Relaxed structures: GeSi3O8

In GeSi3O8, every Ge atom was replaced by Ti, Zr, Sn or Hf. Each began in the structure of GeSi3O8, and the atoms and the lattice relaxed within its symmetry.

GeSi3O8 (P-4m2), unstable to distortion according to a learned potential, relaxed in r2SCAN:
{"group": "P-4m2", "cell": {"a": 5.315, "c": 7.55}, "sites": [["Ge", "1d", 0, 0, 0.5], ["O", "4j", 0, 0.2567, 0.3643], ["O", "4k", 0.2495, 0.5, 0.1195], ["Si", "1b", 0.5, 0.5, 0], ["Si", "2g", 0, 0.5, 0.24]]}

TiSi3O8 (P-4m2), unstable to distortion according to a learned potential, relaxed in r2SCAN:
{"group": "P-4m2", "cell": {"a": 5.377, "c": 7.714}, "sites": [["O", "4j", 0, 0.2606, 0.3561], ["O", "4k", 0.2494, 0.5, 0.1149], ["Si", "1b", 0.5, 0.5, 0], ["Si", "2g", 0, 0.5, 0.231], ["Ti", "1d", 0, 0, 0.5]]}

TiSi3O8 (P-4m2), unstable to distortion according to a learned potential, relaxed in PBEsol:
{"group": "P-4m2", "cell": {"a": 5.393, "c": 7.727}, "sites": [["O", "4j", 0, 0.2601, 0.3571], ["O", "4k", 0.2494, 0.5, 0.1152], ["Si", "1b", 0.5, 0.5, 0], ["Si", "2g", 0, 0.5, 0.2318], ["Ti", "1d", 0, 0, 0.5]]}

ZrSi3O8 (P-4m2), unstable to distortion according to a learned potential, relaxed in r2SCAN:
{"group": "P-4m2", "cell": {"a": 5.455, "c": 7.994}, "sites": [["O", "4j", 0, 0.2663, 0.3408], ["O", "4k", 0.2492, 0.5, 0.1083], ["Si", "1b", 0.5, 0.5, 0], ["Si", "2g", 0, 0.5, 0.2188], ["Zr", "1d", 0, 0, 0.5]]}

HfSi3O8 (P-4m2), unstable to distortion according to a learned potential, relaxed in r2SCAN:
{"group": "P-4m2", "cell": {"a": 5.455, "c": 7.938}, "sites": [["Hf", "1d", 0, 0, 0.5], ["O", "4j", 0, 0.2664, 0.3429], ["O", "4k", 0.2491, 0.5, 0.109], ["Si", "1b", 0.5, 0.5, 0], ["Si", "2g", 0, 0.5, 0.2203]]}

HfSi3O8 (P-4m2), unstable to distortion according to a learned potential, relaxed in PBEsol:
{"group": "P-4m2", "cell": {"a": 5.473, "c": 7.945}, "sites": [["Hf", "1d", 0, 0, 0.5], ["O", "4j", 0, 0.2661, 0.3439], ["O", "4k", 0.2491, 0.5, 0.1093], ["Si", "1b", 0.5, 0.5, 0], ["Si", "2g", 0, 0.5, 0.221]]}

TiSi3O8 (P-4m2), held on the lattice of GeSi3O8, relaxed in r2SCAN:
{"group": "P-4m2", "cell": {"a": 5.315, "c": 7.55}, "sites": [["O", "4j", 0, 0.2603, 0.356], ["O", "4k", 0.2493, 0.5, 0.1146], ["Si", "1b", 0.5, 0.5, 0], ["Si", "2g", 0, 0.5, 0.2307], ["Ti", "1d", 0, 0, 0.5]]}

TiSi3O8 (P-4m2), held on the lattice of GeSi3O8, relaxed in PBEsol:
{"group": "P-4m2", "cell": {"a": 5.335, "c": 7.579}, "sites": [["O", "4j", 0, 0.2599, 0.357], ["O", "4k", 0.2493, 0.5, 0.115], ["Si", "1b", 0.5, 0.5, 0], ["Si", "2g", 0, 0.5, 0.2315], ["Ti", "1d", 0, 0, 0.5]]}
